Relaxed structures: Ge2Te3

Sheets with different numbers of (0001) layers were taken from layered Ge2Te3, stacked as in the bulk. Each sheet stands free in vacuum, and its atoms and in-plane lattice relaxed.

Ge2Te3 (R-3m), relaxed in LDA (VASP):
{"group": "R-3m", "cell": {"a": 3.971, "c": 28.357}, "sites": [["Ge", "6c", 0, 0, 0.3979], ["Te", "3a", 0, 0, 0], ["Te", "6c", 0, 0, 0.2127]]}

A sheet of Ge2Te3 (R-3m), 1 layer, relaxed in r2SCAN+rVV10 (VASP):
5
Lattice="3.9783 0 0 -1.9891 3.4453 0 0 0 19.9679" pbc="T T F"
Te 1.989 1.148 6.57
Ge 0 2.297 8.131
Te 0 0 9.984
Ge 1.989 1.148 11.836
Te 0 2.297 13.398

A sheet of Ge2Te3 (R-3m), 1 layer, relaxed in rev-vdW-DF2 (Quantum ESPRESSO):
5
Lattice="3.9852 0 0 -1.9926 3.4513 0 0 0 19.9679" pbc="T T F"
Te 1.993 1.15 6.496
Ge 0 2.301 8.091
Te 0 0 9.984
Ge 1.993 1.15 11.877
Te 0 2.301 13.472

A sheet of Ge2Te3 (R-3m), 1 layer, relaxed in LDA (VASP):
5
Lattice="3.9222 0 0 -1.9611 3.3967 0 0 0 19.9679" pbc="T T F"
Te 1.961 1.132 6.588
Ge 0 2.264 8.152
Te 0 0 9.984
Ge 1.961 1.132 11.816
Te 0 2.264 13.38

A sheet of Ge2Te3 (R-3m), 2 layers, relaxed in r2SCAN+rVV10 (VASP) (doubtful: two programs disagree under rev-vdW-DF2):
10
Lattice="3.9795 0 0 -1.9897 3.4463 0 0 0 29.6378" pbc="T T F"
Te 1.99 1.149 6.379
Ge 0 2.298 7.95
Te 0 0 9.777
Ge 1.99 1.149 11.676
Te 0 2.298 13.244
Te 0 0 16.394
Ge 1.99 1.149 17.962
Te 0 2.298 19.861
Ge 0 0 21.688
Te 1.99 1.149 23.259

A sheet of Ge2Te3 (R-3m), 2 layers, relaxed in rev-vdW-DF2 (Quantum ESPRESSO) (doubtful: two programs disagree under rev-vdW-DF2):
10
Lattice="4.0331 0 0 -2.0166 3.4928 0 0 0 29.6378" pbc="T T F"
Te 2.017 1.164 6.599
Ge 0 2.329 8.154
Te 0 0 10.134
Ge 2.017 1.164 11.913
Te 0 2.329 13.578
Te 0 0 16.059
Ge 2.017 1.164 17.725
Te 0 2.329 19.503
Ge 0 0 21.484
Te 2.017 1.164 23.039

A sheet of Ge2Te3 (R-3m), 2 layers, relaxed in LDA (VASP):
10
Lattice="3.9476 0 0 -1.9738 3.4187 0 0 0 29.6378" pbc="T T F"
Te 1.974 1.14 6.704
Ge 0 2.279 8.248
Te 0 0 10.139
Ge 1.974 1.14 11.926
Te 0 2.279 13.545
Te 0 0 16.093
Ge 1.974 1.14 17.712
Te 0 2.279 19.499
Ge 0 0 21.39
Te 1.974 1.14 22.934
